Relaxed structures: Rh2Pd2SbAs

In Rh2Pd2SbAs, every Rh atom was replaced by Co, Ni, Ag or Ir. Each began in the structure of Rh2Pd2SbAs, and the atoms and the lattice relaxed within its symmetry.

Rh2Pd2SbAs (P4mm), unstable to distortion according to a learned potential, relaxed in HSE06:
{"group": "P4mm", "cell": {"a": 3.923, "c": 6.379}, "sites": [["As", "1b", 0.5, 0.5, 0.222], ["Pd", "1a", 0, 0, 0.3394], ["Pd", "1b", 0.5, 0.5, 0.6058], ["Rh", "2c", 0, 0.5, 0.0003], ["Sb", "1a", 0, 0, 0.7358]]}

Rh2Pd2SbAs (P4mm), unstable to distortion according to a learned potential, relaxed in HISS:
{"group": "P4mm", "cell": {"a": 3.914, "c": 6.353}, "sites": [["As", "1b", 0.5, 0.5, 0.2201], ["Pd", "1a", 0, 0, 0.341], ["Pd", "1b", 0.5, 0.5, 0.605], ["Rh", "2c", 0, 0.5, 0.0001], ["Sb", "1a", 0, 0, 0.7373]]}

Co2Pd2SbAs (P4mm), relaxed in PBEsol:
{"group": "P4mm", "cell": {"a": 3.731, "c": 6.265}, "sites": [["As", "1b", 0.5, 0.5, 0.2159], ["Co", "2c", 0, 0.5, 0.003], ["Pd", "1a", 0, 0, 0.331], ["Pd", "1b", 0.5, 0.5, 0.6076], ["Sb", "1a", 0, 0, 0.743]]}

Co2Pd2SbAs (P4mm), relaxed in HSE06:
{"group": "P4mm", "cell": {"a": 3.732, "c": 6.277}, "sites": [["As", "1b", 0.5, 0.5, 0.2094], ["Co", "2c", 0, 0.5, 0.0031], ["Pd", "1a", 0, 0, 0.3369], ["Pd", "1b", 0.5, 0.5, 0.6023], ["Sb", "1a", 0, 0, 0.7488]]}

Co2Pd2SbAs (P4mm), relaxed in HISS:
{"group": "P4mm", "cell": {"a": 3.719, "c": 6.232}, "sites": [["As", "1b", 0.5, 0.5, 0.206], ["Co", "2c", 0, 0.5, 0.0031], ["Pd", "1a", 0, 0, 0.3388], ["Pd", "1b", 0.5, 0.5, 0.601], ["Sb", "1a", 0, 0, 0.7515]]}

Ni2Pd2SbAs (P4mm), unstable to distortion according to a learned potential, relaxed in PBEsol:
{"group": "P4mm", "cell": {"a": 3.812, "c": 6.146}, "sites": [["As", "1b", 0.5, 0.5, 0.2316], ["Ni", "2c", 0, 0.5, 0.9988], ["Pd", "1a", 0, 0, 0.3069], ["Pd", "1b", 0.5, 0.5, 0.639], ["Sb", "1a", 0, 0, 0.7284]]}

Ni2Pd2SbAs (P4mm), unstable to distortion according to a learned potential, relaxed in HSE06:
{"group": "P4mm", "cell": {"a": 3.82, "c": 6.182}, "sites": [["As", "1b", 0.5, 0.5, 0.2254], ["Ni", "2c", 0, 0.5, 0.9992], ["Pd", "1a", 0, 0, 0.3141], ["Pd", "1b", 0.5, 0.5, 0.6312], ["Sb", "1a", 0, 0, 0.7345]]}

Ni2Pd2SbAs (P4mm), unstable to distortion according to a learned potential, relaxed in HISS:
{"group": "P4mm", "cell": {"a": 3.799, "c": 6.171}, "sites": [["As", "1b", 0.5, 0.5, 0.2232], ["Ni", "2c", 0, 0.5, 0.9989], ["Pd", "1a", 0, 0, 0.3169], ["Pd", "1b", 0.5, 0.5, 0.6291], ["Sb", "1a", 0, 0, 0.7366]]}

Ag2Pd2SbAs (P4mm), unstable to distortion according to a learned potential, relaxed in PBEsol:
{"group": "P4mm", "cell": {"a": 3.908, "c": 6.921}, "sites": [["Ag", "2c", 0, 0.5, 0.9885], ["As", "1b", 0.5, 0.5, 0.3056], ["Pd", "1a", 0, 0, 0.2831], ["Pd", "1b", 0.5, 0.5, 0.6776], ["Sb", "1a", 0, 0, 0.6603]]}

Ag2Pd2SbAs (P4mm), unstable to distortion according to a learned potential, relaxed in HSE06:
{"group": "P4mm", "cell": {"a": 3.93, "c": 7.026}, "sites": [["Ag", "2c", 0, 0.5, 0.9896], ["As", "1b", 0.5, 0.5, 0.3016], ["Pd", "1a", 0, 0, 0.2908], ["Pd", "1b", 0.5, 0.5, 0.6679], ["Sb", "1a", 0, 0, 0.664]]}

Ag2Pd2SbAs (P4mm), unstable to distortion according to a learned potential, relaxed in HISS:
{"group": "P4mm", "cell": {"a": 3.923, "c": 7.011}, "sites": [["Ag", "2c", 0, 0.5, 0.9899], ["As", "1b", 0.5, 0.5, 0.2991], ["Pd", "1a", 0, 0, 0.2928], ["Pd", "1b", 0.5, 0.5, 0.6658], ["Sb", "1a", 0, 0, 0.6662]]}

Ir2Pd2SbAs (P4mm), unstable to distortion according to a learned potential, relaxed in PBEsol:
{"group": "P4mm", "cell": {"a": 3.972, "c": 6.315}, "sites": [["As", "1b", 0.5, 0.5, 0.2311], ["Ir", "2c", 0, 0.5, 0.0006], ["Pd", "1a", 0, 0, 0.328], ["Pd", "1b", 0.5, 0.5, 0.617], ["Sb", "1a", 0, 0, 0.7262]]}

Ir2Pd2SbAs (P4mm), unstable to distortion according to a learned potential, relaxed in HSE06:
{"group": "P4mm", "cell": {"a": 3.977, "c": 6.367}, "sites": [["As", "1b", 0.5, 0.5, 0.2242], ["Ir", "2c", 0, 0.5, 0.001], ["Pd", "1a", 0, 0, 0.3371], ["Pd", "1b", 0.5, 0.5, 0.6073], ["Sb", "1a", 0, 0, 0.7329]]}

Ir2Pd2SbAs (P4mm), unstable to distortion according to a learned potential, relaxed in HISS:
{"group": "P4mm", "cell": {"a": 3.966, "c": 6.346}, "sites": [["As", "1b", 0.5, 0.5, 0.222], ["Ir", "2c", 0, 0.5, 0.0009], ["Pd", "1a", 0, 0, 0.3391], ["Pd", "1b", 0.5, 0.5, 0.6059], ["Sb", "1a", 0, 0, 0.7349]]}

Ag2Pd2SbAs (P4mm), held on the lattice of Rh2Pd2SbAs, relaxed in r2SCAN:
{"group": "P4mm", "cell": {"a": 3.946, "c": 6.389}, "sites": [["Ag", "2c", 0, 0.5, 0.9897], ["As", "1b", 0.5, 0.5, 0.2929], ["Pd", "1a", 0, 0, 0.2839], ["Pd", "1b", 0.5, 0.5, 0.6739], ["Sb", "1a", 0, 0, 0.6735]]}

Ag2Pd2SbAs (P4mm), held on the lattice of Rh2Pd2SbAs, relaxed in PBEsol:
{"group": "P4mm", "cell": {"a": 3.912, "c": 6.351}, "sites": [["Ag", "2c", 0, 0.5, 0.9894], ["As", "1b", 0.5, 0.5, 0.2946], ["Pd", "1a", 0, 0, 0.2823], ["Pd", "1b", 0.5, 0.5, 0.6761], ["Sb", "1a", 0, 0, 0.6718]]}

Ag2Pd2SbAs (P4mm), held on the lattice of Rh2Pd2SbAs, relaxed in HSE06:
{"group": "P4mm", "cell": {"a": 3.924, "c": 6.379}, "sites": [["Ag", "2c", 0, 0.5, 0.9901], ["As", "1b", 0.5, 0.5, 0.2906], ["Pd", "1a", 0, 0, 0.2877], ["Pd", "1b", 0.5, 0.5, 0.67], ["Sb", "1a", 0, 0, 0.6751]]}

Ag2Pd2SbAs (P4mm), held on the lattice of Rh2Pd2SbAs, relaxed in HISS:
{"group": "P4mm", "cell": {"a": 3.913, "c": 6.354}, "sites": [["Ag", "2c", 0, 0.5, 0.9903], ["As", "1b", 0.5, 0.5, 0.2891], ["Pd", "1a", 0, 0, 0.2892], ["Pd", "1b", 0.5, 0.5, 0.6684], ["Sb", "1a", 0, 0, 0.6765]]}
